Relaxed structures: Ti3Al2

In Ti3Al2, one Ti atom in 21 (next to 7 Al and 7 Ti) was replaced by Zr, Nb or Hf. All runs used one cell of 35 atoms, in which the atoms and the lattice relaxed.

Zr substituting for Ti (next to 7 Al and 7 Ti) in Ti3Al2 (R-3m), 1 in 21, spin-polarized, relaxed in r2SCAN:
{"group": "R3", "cell": {"a": 11.908, "c": 14.274}, "sites": [["Al", "3a", 0, 0, 0.4039], ["Al", "3a", 0, 0, 0.5894], ["Al", "9b", 0.0462, 0.2361, 0.075], ["Al", "9b", 0.0548, 0.2392, 0.2627], ["Al", "9b", 0.1367, 0.7175, 0.4025], ["Al", "9b", 0.1433, 0.7129, 0.5931], ["Ti", "3a", 0, 0, 0.0006], ["Ti", "3a", 0, 0, 0.2005], ["Ti", "9b", 0.0455, 0.2365, 0.4666], ["Ti", "9b", 0.0484, 0.2457, 0.8703], ["Ti", "9b", 0.0486, 0.24, 0.6667], ["Ti", "9b", 0.1422, 0.7123, 0.1999], ["Ti", "9b", 0.1426, 0.7142, 0.8001], ["Ti", "9b", 0.148, 0.7214, 0.9999], ["Zr", "3a", 0, 0, 0.7953]]}

Zr substituting for Ti (next to 7 Al and 7 Ti) in Ti3Al2 (R-3m), 1 in 21, spin-polarized, relaxed in PBEsol:
{"group": "R3", "cell": {"a": 11.855, "c": 14.026}, "sites": [["Al", "3a", 0, 0, 0.4032], ["Al", "3a", 0, 0, 0.5895], ["Al", "9b", 0.0442, 0.2327, 0.0764], ["Al", "9b", 0.0595, 0.2408, 0.2635], ["Al", "9b", 0.1381, 0.7211, 0.4015], ["Al", "9b", 0.1441, 0.7118, 0.5919], ["Ti", "3a", 0, 0, 0.0009], ["Ti", "3a", 0, 0, 0.2016], ["Ti", "9b", 0.0417, 0.2354, 0.4649], ["Ti", "9b", 0.0486, 0.2478, 0.8739], ["Ti", "9b", 0.0503, 0.2417, 0.6661], ["Ti", "9b", 0.14, 0.714, 0.7981], ["Ti", "9b", 0.1413, 0.709, 0.2008], ["Ti", "9b", 0.1492, 0.7251, 0.9997], ["Zr", "3a", 0, 0, 0.7943]]}

Nb substituting for Ti (next to 7 Al and 7 Ti) in Ti3Al2 (R-3m), 1 in 21, spin-polarized, relaxed in r2SCAN:
{"group": "R3", "cell": {"a": 11.875, "c": 14.205}, "sites": [["Al", "3a", 0, 0, 0.4057], ["Al", "3a", 0, 0, 0.5953], ["Al", "9b", 0.0468, 0.2372, 0.0727], ["Al", "9b", 0.0499, 0.2384, 0.2614], ["Al", "9b", 0.1424, 0.7152, 0.4053], ["Al", "9b", 0.144, 0.7139, 0.5934], ["Nb", "3a", 0, 0, 0.8001], ["Ti", "3a", 0, 0, 0.2007], ["Ti", "3a", 0, 0, 0.9987], ["Ti", "9b", 0.0463, 0.2367, 0.4661], ["Ti", "9b", 0.0485, 0.2416, 0.8677], ["Ti", "9b", 0.0485, 0.2397, 0.6668], ["Ti", "9b", 0.1425, 0.7132, 0.2007], ["Ti", "9b", 0.1429, 0.7133, 0.799], ["Ti", "9b", 0.1437, 0.7161, 0.0001]]}

Nb substituting for Ti (next to 7 Al and 7 Ti) in Ti3Al2 (R-3m), 1 in 21, spin-polarized, relaxed in PBEsol:
{"group": "R3", "cell": {"a": 11.82, "c": 13.984}, "sites": [["Al", "3a", 0, 0, 0.4041], ["Al", "3a", 0, 0, 0.5942], ["Al", "9b", 0.046, 0.8109, 0.0733], ["Al", "9b", 0.05, 0.8103, 0.2613], ["Al", "9b", 0.1431, 0.4299, 0.594], ["Al", "9b", 0.1446, 0.4278, 0.4055], ["Nb", "3a", 0, 0, 0.1991], ["Ti", "3a", 0, 0, 0.7974], ["Ti", "3a", 0, 0, 0.9997], ["Ti", "9b", 0.0455, 0.8085, 0.4642], ["Ti", "9b", 0.0465, 0.8086, 0.8696], ["Ti", "9b", 0.0493, 0.8103, 0.6666], ["Ti", "9b", 0.1399, 0.4256, 0.7982], ["Ti", "9b", 0.1423, 0.4309, 0.2023], ["Ti", "9b", 0.1424, 0.4262, 0.0002]]}

Hf substituting for Ti (next to 7 Al and 7 Ti) in Ti3Al2 (R-3m), 1 in 21, spin-polarized, relaxed in r2SCAN:
{"group": "R3", "cell": {"a": 11.898, "c": 14.264}, "sites": [["Al", "3a", 0, 0, 0.4105], ["Al", "3a", 0, 0, 0.5963], ["Al", "9b", 0.047, 0.8107, 0.0735], ["Al", "9b", 0.0505, 0.8041, 0.2634], ["Al", "9b", 0.1428, 0.4304, 0.5922], ["Al", "9b", 0.148, 0.4273, 0.404], ["Hf", "3a", 0, 0, 0.2045], ["Ti", "3a", 0, 0, 0.7994], ["Ti", "3a", 0, 0, 0.9999], ["Ti", "9b", 0.0456, 0.8085, 0.4668], ["Ti", "9b", 0.047, 0.8092, 0.8668], ["Ti", "9b", 0.0537, 0.8134, 0.6669], ["Ti", "9b", 0.137, 0.4216, 0.7968], ["Ti", "9b", 0.1424, 0.4302, 0.2], ["Ti", "9b", 0.1433, 0.4283, 0.9995]]}

Hf substituting for Ti (next to 7 Al and 7 Ti) in Ti3Al2 (R-3m), 1 in 21, spin-polarized, relaxed in PBEsol:
{"group": "R3", "cell": {"a": 11.845, "c": 14.02}, "sites": [["Al", "3a", 0, 0, 0.4031], ["Al", "3a", 0, 0, 0.5895], ["Al", "9b", 0.0438, 0.2335, 0.0758], ["Al", "9b", 0.0581, 0.2409, 0.2633], ["Al", "9b", 0.1384, 0.7202, 0.4022], ["Al", "9b", 0.1447, 0.7129, 0.5923], ["Hf", "3a", 0, 0, 0.7945], ["Ti", "3a", 0, 0, 0.0009], ["Ti", "3a", 0, 0, 0.2019], ["Ti", "9b", 0.0423, 0.2354, 0.4649], ["Ti", "9b", 0.0492, 0.2468, 0.873], ["Ti", "9b", 0.0499, 0.24, 0.6667], ["Ti", "9b", 0.1402, 0.7132, 0.7979], ["Ti", "9b", 0.141, 0.7094, 0.2009], ["Ti", "9b", 0.1481, 0.7239, 0.9997]]}
